Relaxed structures: NaO2Cl

In NaO2Cl, every Cl atom was replaced by F, Br or I. Each began in the structure of NaO2Cl, and the atoms and the lattice relaxed within its symmetry.

NaO2Cl (C2/c), relaxed in PBEsol (VASP):
{"group": "C2/c", "cell": {"a": 6.521, "b": 6.427, "c": 6.435, "beta": 117.67}, "sites": [["Cl", "4e", 0, 0.3483, 0.25], ["Na", "4e", 0, 0.1309, 0.75], ["O", "8f", 0.1375, 0.2051, 0.1586]]}

NaO2Cl (C2/c), relaxed in r2SCAN (VASP):
{"group": "C2/c", "cell": {"a": 6.502, "b": 6.348, "c": 6.403, "beta": 118.49}, "sites": [["Cl", "4e", 0, 0.3526, 0.25], ["Na", "4e", 0, 0.1281, 0.75], ["O", "8f", 0.1366, 0.2075, 0.1586]]}

NaO2Br (C2/c), relaxed in r2SCAN (VASP):
{"group": "C2/c", "cell": {"a": 6.611, "b": 6.483, "c": 6.591, "beta": 119.5}, "sites": [["Br", "4e", 0, 0.3605, 0.75], ["Na", "4e", 0, 0.1227, 0.25], ["O", "8f", 0.1482, 0.1961, 0.6589]]}

NaO2I (C2/c), relaxed in r2SCAN (VASP):
{"group": "C2/c", "cell": {"a": 6.738, "b": 6.657, "c": 6.759, "beta": 119.65}, "sites": [["I", "4e", 0, 0.1177, 0.75], ["Na", "4e", 0, 0.3712, 0.25], ["O", "8f", 0.2434, 0.0643, 0.3383]]}

NaO2Br (C2/c), held on the lattice of NaO2Cl, relaxed in PBEsol (VASP):
{"group": "C2/c", "cell": {"a": 6.52, "b": 6.427, "c": 6.435, "beta": 117.67}, "sites": [["Br", "4e", 0, 0.3609, 0.25], ["Na", "4e", 0, 0.123, 0.75], ["O", "8f", 0.1554, 0.1933, 0.1615]]}

NaO2Br (C2/c), held on the lattice of NaO2Cl, relaxed in r2SCAN (VASP):
{"group": "C2/c", "cell": {"a": 6.503, "b": 6.345, "c": 6.403, "beta": 118.44}, "sites": [["Br", "4e", 0, 0.3666, 0.25], ["Na", "4e", 0, 0.1196, 0.75], ["O", "8f", 0.1532, 0.1969, 0.1604]]}
